Relaxed structures from a DFT study of Na on Ge's site in GeO2 (P3121)

They can include metastable forms and reference structures, such as a clean host or a free molecule. Learned potentials proposed many of the starting structures, and made any amorphous part.

A periodic cell (Ge23NaO48, charge -3), relaxed in r2SCAN:
72
Lattice="-4.9875 -8.6387 0 -9.9751 0 0 0 0 -11.3487" pbc="T T T"
O -11.522 -8.486 -11.32
Ge -3.902 -6.002 -11.1
O -4.429 -4.308 -10.954
Ge -10.756 -2.188 -10.921
O -9.398 -4.9 -10.759
O -1.496 -0.57 -10.799
O -6.357 -2.43 -10.136
O -8.515 -7.363 -10.007
O -11.475 -3.458 -9.866
O -4.466 -6.879 -9.697
Ge -5.459 -3.838 -9.583
Na -7.984 -0.002 -9.464
Ge -2.464 -0.001 -9.46
Ge -10.446 -4.8 -9.328
O -9.453 -1.757 -9.212
O -6.489 -5.179 -9.046
O -3.518 -1.287 -8.913
O -11.355 -6.201 -8.779
O -4.411 -3.743 -8.151
O -6.488 -8.068 -8.12
Ge -5.768 -6.454 -7.995
O -9.416 -4.331 -7.957
Ge -8.887 -2.637 -7.813
O -6.539 -0.149 -7.593
Ge -3.602 -2.323 -7.499
O -7.15 -2.684 -7.366
Ge -11.056 -7.134 -7.26
O -4.232 -6.708 -7.137
O -9.307 -7.096 -7.006
O -2.04 -2.825 -6.88
O -6.725 -5.95 -6.433
O -9.436 -2.005 -6.232
Ge -6.351 -1.593 -6.182
O -4.555 -1.565 -6.242
O -11.817 -6.174 -5.946
Ge -8.326 -6.257 -5.8
Ge -3.587 -6.158 -5.6
Ge -11.021 -2.237 -5.527
O -4.073 -4.518 -5.196
O -6.982 -0.273 -5.168
O -9.218 -4.895 -5.082
O -1.507 -0.582 -5.136
O -6.322 -2.782 -4.672
O -8.434 -7.312 -4.362
O -13.997 -7.254 -4.258
O -11.208 -3.303 -4.14
Ge -5.224 -3.937 -3.955
Ge -12.984 -8.636 -3.783
Ge -2.474 0 -3.788
Ge -10.21 -4.698 -3.61
O -6.216 -5.337 -3.428
O -9.008 -1.379 -3.304
O -3.43 -1.34 -3.218
O -11.309 -5.849 -2.892
O -4.234 -3.744 -2.481
O -11.974 -8.361 -2.394
O -6.505 -8.052 -2.434
O -9.055 -4.115 -2.374
Ge -6.035 -6.401 -2.039
Ge -8.568 -2.477 -1.965
Ge -3.332 -2.384 -1.773
O -6.824 -2.462 -1.618
Ge -11.34 -7.04 -1.386
O -9.544 -7.071 -1.328
O -4.453 -6.642 -1.328
O -1.735 -2.696 -1.133
O -7.03 -5.812 -0.686
O -4.312 -1.535 -0.572
O -9.216 -1.938 -0.424
Ge -6.06 -1.5 -0.307
O -12.142 -5.954 -0.2
Ge -8.59 -6.318 -0.067

A periodic cell (Ge23NaO48, charge -1), relaxed in r2SCAN:
72
Lattice="-4.9875 -8.6387 0 -9.9751 0 0 0 0 -11.3487" pbc="T T T"
Ge -8.555 -6.123 -11.273
Ge -1.236 -1.994 -11.33
O -4.319 -4.233 -11.229
Ge -5.978 -1.791 -10.874
O -8.982 -4.511 -10.757
O -1.705 -0.38 -10.777
O -6.6 -0.134 -10.192
O -11.431 -3.199 -10.075
O -8.805 -7.297 -9.956
O -4.155 -6.349 -9.895
O -6.041 -3.035 -9.675
Ge -5.027 -4.589 -9.565
Na -8.969 -0.029 -9.551
Ge -2.802 -0.003 -9.452
Ge -10.017 -4.068 -9.348
O -11.024 -5.624 -9.25
O -9.166 -2.3 -9.021
O -3.82 -1.355 -8.971
O -6.441 -5.467 -8.852
O -11.587 -8.524 -8.726
O -3.997 -4.137 -8.157
O -6.726 -8.267 -8.103
Ge -10.983 -6.863 -8.044
O -9.31 -4.421 -7.684
Ge -6.233 -6.652 -7.574
Ge -3.579 -2.522 -7.643
Ge -8.663 -2.778 -7.397
O -9.48 -7.201 -7.128
O -4.582 -7.068 -7.103
O -1.897 -2.61 -7.095
O -6.951 -2.735 -7.015
O -11.927 -6.38 -6.588
O -4.406 -1.873 -6.217
O -7.065 -6.08 -6.138
O -9.404 -1.753 -6.131
Ge -13.524 -6.375 -5.866
Ge -8.777 -6.29 -5.763
Ge -6.066 -2.043 -5.668
Ge -1.128 -1.899 -5.671
O -4.137 -4.8 -5.278
O -6.637 -0.455 -5.184
O -1.822 -0.358 -5.183
O -9.191 -4.684 -5.121
O -13.616 -7.327 -4.371
O -8.903 -7.319 -4.308
O -6.221 -3.097 -4.264
O -11.223 -2.912 -4.226
Ge -5.138 -4.426 -3.859
Ge -12.596 -8.633 -3.783
Ge -7.842 -8.623 -3.786
Ge -10.133 -4.194 -3.71
O -6.212 -5.717 -3.337
O -11.2 -5.534 -3.307
O -3.909 -1.295 -3.262
O -8.632 -1.292 -3.182
O -4.192 -3.931 -2.453
O -6.808 -8.264 -2.388
O -11.608 -8.18 -2.392
O -9.133 -3.821 -2.29
Ge -6.099 -6.732 -1.894
Ge -11.033 -6.592 -1.908
Ge -3.771 -2.329 -1.816
Ge -8.529 -2.256 -1.696
O -4.403 -6.897 -1.427
O -9.375 -6.767 -1.359
O -2.06 -2.541 -1.432
O -6.927 -2.258 -0.984
O -11.917 -5.904 -0.558
O -6.873 -6.028 -0.469
O -9.552 -1.574 -0.438
O -4.475 -1.441 -0.437
Ge -3.652 -5.865 -0.169

A periodic cell (Ge23NaO48, charge +1), relaxed in r2SCAN:
72
Lattice="-4.9875 -8.6387 0 -9.9751 0 0 0 0 -11.3487" pbc="T T T"
Ge -11.166 -2.197 -11.313
Ge -6.32 -2.074 -11.313
Ge -8.478 -6.199 -11.21
O -7.072 -0.431 -11.085
O -1.673 -0.578 -10.795
O -4.246 -4.775 -10.738
O -8.983 -4.694 -10.475
O -8.43 -0.198 -10.451
Na -10.958 -7.431 -10.175
O -13.41 -7.497 -10.04
O -8.721 -7.453 -9.968
O -11.433 -3.346 -9.991
O -6.323 -3.002 -9.825
Ge -5.279 -4.352 -9.361
Ge -2.707 -0.154 -9.441
Ge -10.076 -4.14 -9.176
O -6.322 -5.712 -8.956
O -3.822 -1.4 -8.898
O -10.886 -5.692 -8.594
O -9.163 -2.645 -8.618
O -6.682 -8.375 -8.059
O -12.104 -8.587 -7.951
O -4.26 -4.004 -7.961
Ge -8.198 -1.514 -7.579
Ge -6.197 -6.766 -7.538
Ge -3.562 -2.453 -7.496
Ge -11.304 -7.048 -7.364
O -1.833 -2.6 -7.13
O -4.532 -6.898 -7.023
O -9.649 -7.465 -6.882
O -6.918 -2.549 -6.949
O -9.36 -1.139 -6.279
O -7.153 -6.108 -6.226
O -12.055 -6.147 -6.066
O -4.318 -1.816 -6.028
Ge -10.968 -1.737 -5.821
Ge -8.774 -6.502 -5.671
Ge -3.759 -6.3 -5.56
Ge -6.005 -1.957 -5.545
O -9.473 -4.894 -5.445
O -1.855 -0.315 -5.216
O -4.317 -4.714 -5.061
O -6.663 -0.377 -5.097
O -11.052 -2.807 -4.408
O -13.854 -7.397 -4.189
O -6.351 -3.018 -4.178
O -8.839 -7.352 -4.125
Ge -10.268 -4.315 -3.985
Ge -12.686 -8.629 -3.709
Ge -5.353 -4.374 -3.669
Ge -2.823 -0.105 -3.75
O -6.359 -5.765 -3.289
O -11.377 -5.522 -3.317
O -3.887 -1.421 -3.259
O -8.731 -1.316 -3.2
O -9.163 -4.082 -2.625
O -11.608 -8.171 -2.392
O -6.807 -8.397 -2.331
O -4.404 -4.011 -2.227
Ge -8.636 -2.549 -1.958
Ge -6.148 -6.83 -1.901
Ge -11.052 -6.565 -1.936
Ge -3.785 -2.412 -1.798
O -4.458 -7.051 -1.423
O -7.008 -2.885 -1.358
O -2.115 -2.721 -1.365
O -9.453 -6.79 -1.224
O -11.935 -6.006 -0.493
O -9.501 -2.101 -0.495
O -6.833 -6.095 -0.439
O -4.662 -1.659 -0.441
Ge -3.654 -6.272 -0.079

A periodic cell (Ge23NaO48, charge +3), relaxed in r2SCAN:
72
Lattice="-4.9875 -8.6387 0 -9.9751 0 0 0 0 -11.3487" pbc="T T T"
Ge -8.57 -6.176 -11.337
Ge -1.143 -1.933 -11.265
Ge -6.282 -2.043 -11.236
O -9.343 -4.673 -10.861
O -1.807 -0.353 -10.865
O -4.044 -4.511 -10.781
O -7.124 -0.538 -10.797
Na -11.092 -7.32 -10.526
O -8.802 -7.277 -9.957
O -6.382 -3.131 -9.87
O -11.155 -2.862 -9.759
Ge -5.226 -4.389 -9.459
Ge -2.812 -0.015 -9.45
Ge -10.247 -4.312 -9.386
O -13.805 -8.35 -9.295
O -7.858 -0.425 -9.157
O -6.095 -5.878 -9.123
O -11.314 -5.671 -8.973
O -3.849 -1.369 -9.014
O -11.464 -8.419 -8.3
O -9.065 -4.175 -8.086
O -6.809 -8.33 -8.022
O -4.323 -3.997 -8.003
Ge -11.216 -6.78 -7.579
Ge -6.109 -6.773 -7.6
Ge -3.688 -2.408 -7.595
O -9.542 -7.041 -7.064
O -2.029 -2.682 -7.067
O -4.484 -7.005 -6.985
Ge -8.666 -3.294 -6.655
O -6.967 -2.943 -6.701
O -7.02 -5.967 -6.304
O -11.994 -6.038 -6.204
O -9.525 -1.853 -6.164
O -4.466 -1.663 -6.189
Ge -8.627 -6.369 -5.744
Ge -1.262 -1.903 -5.702
Ge -3.663 -6.264 -5.618
Ge -6.064 -1.939 -5.545
O -9.163 -4.601 -5.35
O -6.796 -0.378 -5.209
O -1.817 -0.316 -5.2
O -4.196 -4.664 -5.077
O -11.357 -2.957 -4.272
O -13.778 -7.286 -4.188
O -8.779 -7.243 -4.227
O -6.112 -2.849 -4.013
Ge -10.247 -4.231 -3.861
Ge -7.763 -0.017 -3.77
Ge -2.792 -0.001 -3.765
Ge -5.257 -4.339 -3.725
O -11.119 -5.725 -3.599
O -6.344 -5.642 -3.323
O -8.76 -1.386 -3.301
O -3.805 -1.361 -3.256
O -9.234 -3.993 -2.459
O -11.695 -8.25 -2.405
O -6.782 -8.3 -2.35
O -4.203 -4.011 -2.191
Ge -11.018 -6.658 -2.11
Ge -6.187 -6.715 -1.917
Ge -8.632 -2.425 -1.88
Ge -3.692 -2.244 -1.745
O -4.494 -6.773 -1.42
O -9.509 -6.98 -1.274
O -6.997 -2.76 -1.332
O -2.094 -2.708 -1.203
O -11.954 -5.77 -0.86
Ge -3.672 -5.317 -0.914
O -6.945 -5.909 -0.545
O -9.494 -1.732 -0.518
O -4.647 -1.6 -0.437

A periodic cell (Ge23NaO48, charge +3, atomic moments summing to 1.7 μB), relaxed in r2SCAN:
72
Lattice="-4.9875 -8.6387 0 -9.9751 0 0 0 0 -11.3487" pbc="T T T"
Ge -8.559 -6.194 -11.33
Ge -11.044 -1.976 -11.256
O -1.731 -0.393 -10.859
O -9.324 -4.695 -10.844
O -4.075 -4.537 -10.774
Na -11.024 -7.509 -10.394
O -8.768 -7.31 -9.965
O -6.341 -2.989 -9.95
O -11.198 -2.934 -9.775
Ge -5.27 -4.314 -9.473
Ge -2.74 -0.017 -9.456
Ge -10.256 -4.358 -9.383
O -12.812 -8.56 -9.243
O -13.977 -8.155 -9.203
O -6.184 -5.763 -9.087
O -11.299 -5.744 -8.978
O -3.844 -1.313 -9.014
O -9.101 -4.207 -8.062
O -6.77 -8.279 -8.025
O -4.358 -3.937 -8.022
O -11.896 -8.357 -7.93
Ge -6.115 -6.704 -7.588
Ge -3.701 -2.363 -7.603
Ge -11.274 -6.726 -7.491
O -2.038 -2.64 -7.092
O -9.608 -7.075 -7.013
O -4.5 -6.9 -6.95
O -6.973 -2.97 -6.688
Ge -8.675 -3.313 -6.643
O -7.059 -5.954 -6.284
O -4.489 -1.633 -6.198
O -12.008 -5.888 -6.145
O -9.524 -1.87 -6.148
Ge -8.656 -6.382 -5.731
Ge -1.265 -1.9 -5.709
Ge -3.669 -6.215 -5.57
Ge -6.078 -1.945 -5.544
O -9.199 -4.618 -5.339
O -6.811 -0.389 -5.189
O -1.79 -0.302 -5.21
O -4.232 -4.628 -5.04
O -11.396 -2.973 -4.294
O -13.771 -7.281 -4.167
O -8.791 -7.259 -4.213
O -6.12 -2.831 -3.996
Ge -10.302 -4.254 -3.867
Ge -7.77 -0.024 -3.753
Ge -2.778 -0.003 -3.782
Ge -5.283 -4.326 -3.682
O -11.168 -5.741 -3.552
O -6.353 -5.646 -3.291
O -3.739 -1.416 -3.32
O -8.769 -1.38 -3.244
O -9.284 -4.023 -2.472
O -11.645 -8.279 -2.422
O -6.788 -8.317 -2.348
O -4.136 -4.059 -2.195
Ge -11.012 -6.678 -2.065
Ge -6.185 -6.738 -1.903
Ge -8.608 -2.495 -1.885
Ge -3.547 -2.31 -1.826
O -4.49 -6.817 -1.414
O -6.97 -2.99 -1.436
O -9.48 -6.993 -1.277
O -1.949 -2.725 -1.265
Ge -3.668 -5.372 -0.881
O -11.953 -5.83 -0.796
O -6.919 -5.953 -0.508
O -4.531 -1.69 -0.532
O -9.384 -1.853 -0.439
Ge -6.195 -2.119 -0.117
O -7.013 -0.518 -0.093

A periodic cell (Ge23NaO48, charge -2, atomic moments summing to 0.9 μB), relaxed in r2SCAN:
72
Lattice="-4.9875 -8.6387 0 -9.9751 0 0 0 0 -11.3487" pbc="T T T"
Ge -8.569 -6.127 -11.257
O -4.223 -4.224 -11.254
Ge -1.208 -2.004 -11.34
Ge -6.107 -1.835 -11.082
O -1.738 -0.393 -10.825
O -9.031 -4.527 -10.743
O -6.823 -0.309 -10.604
O -11.423 -3.191 -10.075
O -8.781 -7.276 -9.927
O -4.229 -6.34 -9.908
O -6.076 -3.06 -9.831
Ge -5.043 -4.546 -9.618
Ge -7.764 -8.627 -9.46
Na -13.729 -8.609 -9.418
Ge -10.029 -4.068 -9.302
O -11.052 -5.564 -9.086
O -9.198 -2.273 -9.021
O -3.794 -1.328 -8.969
O -6.43 -5.415 -8.816
O -11.77 -8.32 -8.303
O -4.028 -4.091 -8.191
O -6.678 -8.234 -8.127
Ge -11.058 -6.788 -7.834
O -9.209 -4.389 -7.673
Ge -3.564 -2.498 -7.662
Ge -6.17 -6.626 -7.581
Ge -8.601 -2.736 -7.43
O -4.514 -7.03 -7.101
O -6.885 -2.659 -7.068
O -1.874 -2.601 -7.133
O -9.474 -7.132 -7.043
O -11.896 -6.104 -6.368
O -4.36 -1.849 -6.208
O -6.983 -6.099 -6.108
O -9.367 -1.785 -6.115
Ge -13.531 -6.325 -5.802
Ge -8.694 -6.289 -5.714
Ge -6.037 -1.968 -5.699
Ge -11.072 -1.945 -5.689
O -4.249 -4.782 -5.272
O -6.632 -0.396 -5.179
O -1.745 -0.395 -5.168
O -9.139 -4.705 -5.062
O -13.672 -7.339 -4.346
O -8.818 -7.336 -4.271
O -11.281 -3.016 -4.295
O -6.251 -3.024 -4.295
Ge -5.221 -4.38 -3.854
Ge -7.65 -0.009 -3.786
Ge -2.783 -0.018 -3.778
Ge -10.201 -4.284 -3.725
O -11.231 -5.643 -3.292
O -6.305 -5.647 -3.288
O -3.834 -1.333 -3.288
O -8.681 -1.326 -3.242
O -4.178 -3.958 -2.503
O -11.644 -8.252 -2.377
O -6.733 -8.265 -2.39
O -9.25 -3.874 -2.295
Ge -11.04 -6.68 -1.869
Ge -6.101 -6.704 -1.882
Ge -3.741 -2.378 -1.835
Ge -8.567 -2.325 -1.773
O -4.395 -6.852 -1.454
O -2.03 -2.57 -1.444
O -9.367 -6.804 -1.346
O -6.938 -2.542 -1.189
O -11.891 -5.962 -0.515
O -9.535 -1.603 -0.494
O -4.527 -1.496 -0.534
O -6.881 -6.031 -0.446
Ge -3.631 -5.884 -0.153

A periodic cell (Ge23NaO48, atomic moments summing to 0.8 μB), relaxed in r2SCAN:
72
Lattice="-4.9875 -8.6387 0 -9.9751 0 0 0 0 -11.3487" pbc="T T T"
Ge -8.575 -6.116 -11.266
O -4.398 -4.252 -11.207
Ge -5.896 -2.016 -10.987
O -8.98 -4.49 -10.768
O -1.695 -0.37 -10.781
O -11.449 -3.162 -10.111
O -6.274 -0.092 -10.13
O -8.8 -7.273 -9.923
O -4.173 -6.374 -9.893
O -6.066 -3.064 -9.642
Ge -5.037 -4.645 -9.527
Na -9.495 -0.007 -9.47
Ge -2.807 0.001 -9.459
Ge -10.023 -3.997 -9.391
O -11.05 -5.579 -9.282
O -9.163 -2.269 -9.024
O -3.815 -1.362 -8.991
O -11.274 -8.553 -8.8
O -6.462 -5.478 -8.804
O -3.99 -4.148 -8.154
O -6.677 -8.273 -8.14
Ge -10.885 -6.625 -7.934
O -9.388 -4.391 -7.71
Ge -3.589 -2.523 -7.651
Ge -6.233 -6.666 -7.533
Ge -8.684 -2.771 -7.393
O -9.427 -7.14 -7.079
O -4.562 -7.069 -7.114
O -1.904 -2.589 -7.118
O -6.972 -2.745 -7.014
O -11.923 -6.331 -6.534
O -4.43 -1.862 -6.243
O -7.023 -6.089 -6.078
O -9.419 -1.738 -6.137
Ge -13.544 -6.368 -5.846
Ge -8.725 -6.277 -5.666
Ge -6.08 -2.049 -5.668
Ge -1.143 -1.893 -5.684
O -4.175 -4.8 -5.279
O -6.644 -0.454 -5.19
O -1.822 -0.341 -5.201
O -9.195 -4.666 -5.117
O -13.625 -7.33 -4.366
O -6.232 -3.095 -4.258
O -8.894 -7.317 -4.246
O -11.258 -2.917 -4.249
Ge -5.177 -4.446 -3.859
Ge -12.599 -8.636 -3.785
Ge -7.819 -8.635 -3.785
Ge -10.166 -4.188 -3.713
O -6.262 -5.722 -3.322
O -11.213 -5.544 -3.315
O -3.901 -1.318 -3.325
O -8.636 -1.304 -3.202
O -4.207 -3.969 -2.455
O -6.808 -8.294 -2.37
O -11.631 -8.182 -2.379
O -9.167 -3.832 -2.291
Ge -6.126 -6.744 -1.886
Ge -11.064 -6.588 -1.903
Ge -3.733 -2.359 -1.906
Ge -8.556 -2.268 -1.724
O -2.032 -2.556 -1.491
O -4.429 -6.905 -1.429
O -9.415 -6.779 -1.325
O -6.934 -2.313 -1.038
O -11.957 -5.892 -0.558
O -6.891 -6.049 -0.453
O -9.548 -1.571 -0.451
O -4.438 -1.5 -0.493
Ge -3.692 -5.871 -0.174
Ge -1.246 -1.977 -0.036

A periodic cell (Ge23NaO48, charge +2, atomic moments summing to 0.9 μB), relaxed in r2SCAN:
72
Lattice="-4.9875 -8.6387 0 -9.9751 0 0 0 0 -11.3487" pbc="T T T"
Ge -8.612 -6.18 -11.321
Ge -6.348 -2.06 -11.308
Ge -1.175 -1.945 -11.261
O -7.273 -0.591 -10.966
O -1.844 -0.359 -10.878
O -9.353 -4.667 -10.845
O -4.06 -4.455 -10.788
Na -11.24 -7.483 -10.213
O -8.832 -7.286 -9.952
O -6.407 -3.114 -9.911
O -11.187 -2.888 -9.773
O -9.268 -0.33 -9.61
Ge -5.242 -4.345 -9.463
O -8.178 -0.85 -9.513
Ge -7.788 -8.623 -9.435
Ge -10.253 -4.321 -9.351
O -6.092 -5.841 -9.11
O -3.815 -1.361 -9.026
O -11.261 -5.654 -8.85
O -11.49 -8.398 -8.108
O -9.004 -4.017 -8.137
O -6.787 -8.282 -8.015
O -4.348 -3.949 -8.003
Ge -6.027 -6.747 -7.591
Ge -3.676 -2.376 -7.597
Ge -11.103 -6.879 -7.486
O -9.355 -6.866 -7.063
O -2.01 -2.645 -7.079
O -4.381 -6.972 -7.043
Ge -8.649 -3.212 -6.661
O -6.943 -2.899 -6.683
O -6.84 -5.936 -6.223
O -4.411 -1.647 -6.163
O -11.868 -6.004 -6.128
O -9.525 -1.803 -6.121
Ge -13.529 -6.272 -5.651
Ge -8.48 -6.281 -5.712
Ge -1.266 -1.891 -5.689
Ge -6.028 -1.888 -5.553
O -9.096 -4.534 -5.335
O -1.807 -0.306 -5.177
O -4.138 -4.688 -5.081
O -6.721 -0.34 -5.127
O -11.372 -2.982 -4.288
O -13.782 -7.301 -4.225
O -8.701 -7.159 -4.197
O -6.052 -2.843 -4.038
Ge -10.269 -4.271 -3.896
Ge -5.226 -4.35 -3.764
Ge -7.759 -8.593 -3.746
Ge -7.765 -0.007 -3.746
O -11.147 -5.745 -3.562
O -6.346 -5.607 -3.303
O -8.752 -1.399 -3.317
O -3.804 -1.303 -3.253
O -9.278 -4.024 -2.482
O -6.741 -8.275 -2.341
O -11.74 -8.236 -2.35
O -4.195 -3.998 -2.209
Ge -11.033 -6.657 -2.054
Ge -6.192 -6.676 -1.893
Ge -8.657 -2.467 -1.915
Ge -3.726 -2.223 -1.762
O -4.491 -6.72 -1.419
O -7.032 -2.861 -1.378
O -9.482 -6.972 -1.307
O -2.144 -2.703 -1.199
Ge -3.657 -5.272 -0.905
O -11.945 -5.743 -0.813
O -9.551 -1.775 -0.581
O -6.969 -5.92 -0.509
O -4.717 -1.581 -0.485

A periodic cell (Ge23NaO48, charge +1), relaxed in r2SCAN:
72
Lattice="-4.9875 -8.6387 0 -9.9751 0 0 0 0 -11.3487" pbc="T T T"
Ge -8.537 -6.264 -11.32
Ge -6.183 -2.057 -11.193
O -9.186 -4.669 -10.886
O -1.576 -0.337 -10.72
Na -14.216 -8.269 -10.461
O -7.1 -0.621 -10.475
O -4.329 -6.025 -10.233
O -11.269 -2.972 -9.968
O -8.657 -7.24 -9.863
O -6.248 -3.239 -9.911
Ge -10.328 -4.382 -9.6
Ge -5.09 -4.547 -9.534
Ge -7.665 -8.598 -9.361
O -7.362 -0.731 -9.11
O -8.652 -1.512 -8.985
O -3.764 -1.273 -8.954
O -11.126 -5.722 -8.786
O -6.373 -5.465 -8.64
O -3.997 -4.022 -8.234
O -6.574 -8.271 -8.007
O -9.455 -4.057 -7.953
Ge -3.59 -2.439 -7.632
Ge -5.964 -6.694 -7.473
Ge -8.574 -2.519 -7.475
O -4.231 -6.921 -7.167
Ge -10.408 -5.645 -7.145
O -1.904 -2.6 -7.119
O -9.249 -6.963 -6.956
O -6.932 -2.776 -6.968
O -4.416 -1.814 -6.197
O -9.432 -1.748 -6.153
O -11.757 -5.685 -6.036
O -6.688 -6.245 -5.911
Ge -13.421 -6.193 -5.763
Ge -1.149 -1.949 -5.67
Ge -6.054 -2.027 -5.606
Ge -8.349 -6.539 -5.467
O -9.276 -4.953 -5.323
O -4.279 -4.715 -5.271
O -6.645 -0.429 -5.164
O -1.839 -0.47 -5.037
O -13.611 -7.267 -4.369
O -11.249 -3.1 -4.341
O -6.268 -3.075 -4.203
O -8.751 -7.482 -4.055
Ge -10.207 -4.409 -3.854
Ge -12.655 -8.625 -3.787
Ge -5.241 -4.455 -3.822
Ge -2.814 -0.277 -3.555
O -11.19 -5.753 -3.326
O -6.368 -5.727 -3.328
O -8.737 -1.315 -3.329
O -3.879 -1.583 -3.128
O -9.159 -3.983 -2.502
O -4.189 -4.182 -2.404
O -11.778 -8.266 -2.288
O -6.715 -8.407 -2.241
Ge -6.13 -6.779 -1.93
Ge -11.078 -6.708 -1.852
Ge -8.593 -2.403 -1.947
Ge -3.822 -2.583 -1.579
O -4.423 -6.848 -1.462
O -2.044 -2.552 -1.416
O -9.442 -6.999 -1.287
O -6.988 -2.682 -1.298
O -11.942 -5.836 -0.57
O -9.485 -1.687 -0.583
O -6.892 -6.016 -0.52
Ge -3.713 -5.502 -0.497
O -4.705 -1.396 -0.544
Ge -1.173 -1.921 -0.054
O -4.035 -3.812 -0.018

A periodic cell (Ge23NaO48, charge +3, net moment 2 μB), relaxed in HSE06:
72
Lattice="-4.9875 -8.6387 0 -9.9751 0 0 0 0 -11.3487" pbc="T T T"
Ge -8.575 -6.22 -11.343
Ge -11.045 -2.002 -11.245
O -9.316 -4.754 -10.807
O -4.089 -4.575 -10.789
O -1.717 -0.448 -10.82
Na -11.029 -7.487 -10.417
O -8.745 -7.354 -10.017
O -6.308 -3.025 -9.995
O -11.158 -2.981 -9.8
Ge -5.244 -4.311 -9.485
Ge -2.723 -0.021 -9.461
Ge -10.233 -4.377 -9.377
O -12.749 -8.557 -9.151
O -13.907 -8.203 -9.128
O -6.146 -5.73 -9.069
O -3.814 -1.284 -8.984
O -11.259 -5.747 -8.944
O -6.771 -8.226 -8.063
O -9.111 -4.168 -8.063
O -4.343 -3.89 -8.07
O -11.928 -8.326 -7.858
Ge -6.124 -6.682 -7.604
Ge -3.716 -2.343 -7.604
Ge -11.275 -6.71 -7.472
O -2.084 -2.608 -7.068
O -9.639 -7.04 -6.977
O -4.553 -6.873 -6.922
Ge -8.689 -3.322 -6.64
O -7.014 -2.979 -6.63
O -7.095 -5.965 -6.33
O -12.053 -5.907 -6.166
O -9.56 -1.922 -6.151
O -4.546 -1.656 -6.232
Ge -8.649 -6.384 -5.735
Ge -1.275 -1.933 -5.705
Ge -3.684 -6.235 -5.576
Ge -6.09 -1.964 -5.534
O -9.192 -4.635 -5.34
O -1.781 -0.362 -5.185
O -6.815 -0.441 -5.149
O -4.222 -4.677 -5.013
O -8.734 -7.28 -4.255
O -11.375 -3.018 -4.325
O -13.745 -7.308 -4.207
O -6.051 -2.841 -4.008
Ge -10.276 -4.255 -3.878
Ge -7.762 -0.021 -3.751
Ge -2.747 -0.005 -3.787
Ge -5.254 -4.326 -3.687
O -11.097 -5.735 -3.551
O -6.336 -5.598 -3.277
O -3.685 -1.392 -3.282
O -8.749 -1.342 -3.212
O -9.275 -3.968 -2.514
O -6.779 -8.254 -2.385
O -11.673 -8.226 -2.437
O -4.129 -4.037 -2.205
Ge -11.032 -6.657 -2.08
Ge -6.199 -6.7 -1.924
Ge -8.623 -2.47 -1.893
Ge -3.546 -2.301 -1.821
O -4.53 -6.757 -1.428
O -7.008 -2.946 -1.43
O -9.54 -6.964 -1.26
O -1.986 -2.706 -1.227
O -11.992 -5.806 -0.855
Ge -3.683 -5.356 -0.9
O -6.975 -5.969 -0.552
O -4.567 -1.72 -0.568
O -9.425 -1.871 -0.474
Ge -6.199 -2.14 -0.126
O -6.997 -0.554 -0.013

A periodic cell (Ge23NaO48, charge +2, net moment 1 μB), relaxed in HSE06:
72
Lattice="-4.9875 -8.6387 0 -9.9751 0 0 0 0 -11.3487" pbc="T T T"
Ge -8.63 -6.188 -11.317
Ge -1.174 -1.952 -11.256
O -7.221 -0.662 -10.918
O -9.301 -4.684 -10.804
O -4.032 -4.534 -10.782
O -1.804 -0.39 -10.829
Na -11.282 -7.515 -10.152
O -8.797 -7.306 -9.984
O -6.33 -3.143 -9.996
O -11.143 -2.915 -9.811
Ge -5.193 -4.336 -9.485
O -8.162 -1.15 -9.483
Ge -7.757 -8.599 -9.438
O -9.165 -0.54 -9.449
Ge -10.21 -4.31 -9.349
O -6.06 -5.777 -9.073
O -3.797 -1.284 -8.994
O -11.203 -5.619 -8.85
O -11.689 -8.258 -8.076
O -6.776 -8.206 -8.05
O -9.006 -3.945 -8.138
O -4.317 -3.877 -8.061
Ge -6.037 -6.699 -7.596
Ge -3.688 -2.328 -7.613
Ge -11.161 -6.812 -7.475
O -2.042 -2.56 -7.093
O -9.437 -6.864 -7.031
O -4.431 -6.911 -7.01
Ge -8.651 -3.242 -6.633
O -6.974 -2.912 -6.605
O -6.911 -5.951 -6.26
O -4.473 -1.648 -6.212
O -11.925 -5.941 -6.142
O -9.542 -1.874 -6.095
Ge -8.512 -6.319 -5.727
Ge -1.266 -1.93 -5.693
Ge -13.547 -6.265 -5.646
Ge -6.035 -1.898 -5.534
O -9.097 -4.574 -5.332
O -6.716 -0.382 -5.082
O -1.766 -0.368 -5.148
O -4.179 -4.726 -5.05
O -11.394 -3.066 -4.359
O -13.744 -7.316 -4.261
O -8.648 -7.212 -4.245
O -5.97 -2.827 -4.031
Ge -10.264 -4.279 -3.914
Ge -7.707 -8.602 -3.756
Ge -12.743 -8.635 -3.744
Ge -5.225 -4.343 -3.748
O -11.036 -5.779 -3.571
O -6.346 -5.554 -3.26
O -8.747 -1.342 -3.278
O -3.723 -1.295 -3.241
O -9.321 -3.94 -2.518
O -11.77 -8.185 -2.359
O -6.727 -8.219 -2.372
O -4.173 -3.986 -2.219
Ge -11.042 -6.646 -2.061
Ge -6.205 -6.645 -1.895
Ge -8.688 -2.427 -1.918
Ge -3.701 -2.229 -1.79
O -4.528 -6.682 -1.418
O -7.09 -2.844 -1.391
O -9.538 -6.941 -1.267
O -2.154 -2.671 -1.176
O -11.975 -5.71 -0.894
Ge -3.666 -5.277 -0.921
O -9.58 -1.767 -0.594
O -4.731 -1.625 -0.559
O -7.013 -5.962 -0.529
Ge -6.332 -2.09 -0.017
